Relaxed structures: Pt

In pure Pt, a fraction x of the Pt atoms was replaced by Ru. Every composition used one cell of 4 atoms, and the atoms and the lattice relaxed.

RuPt3 (Pm-3m), relaxed in LDA (GPAW):
{"group": "Pm-3m", "cell": {"a": 3.852}, "sites": [["Pt", "3c", 0, 0.5, 0.5], ["Ru", "1a", 0, 0, 0]]}

RuPt (P4/mmm), relaxed in LDA (GPAW):
{"group": "P4/mmm", "cell": {"a": 2.683, "c": 3.845}, "sites": [["Pt", "1d", 0.5, 0.5, 0.5], ["Ru", "1a", 0, 0, 0]]}

RuPt (P4/mmm), relaxed in LAK (VASP):
{"group": "P4/mmm", "cell": {"a": 2.749, "c": 3.961}, "sites": [["Pt", "1d", 0.5, 0.5, 0.5], ["Ru", "1a", 0, 0, 0]]}

RuPt (P4/mmm), relaxed in AM05 (SIESTA):
{"group": "P4/mmm", "cell": {"a": 2.701, "c": 3.868}, "sites": [["Pt", "1d", 0.5, 0.5, 0.5], ["Ru", "1a", 0, 0, 0]]}

Ru3Pt (Pm-3m), relaxed in LDA (GPAW):
{"group": "Pm-3m", "cell": {"a": 3.772}, "sites": [["Pt", "1b", 0.5, 0.5, 0.5], ["Ru", "3d", 0, 0, 0.5]]}
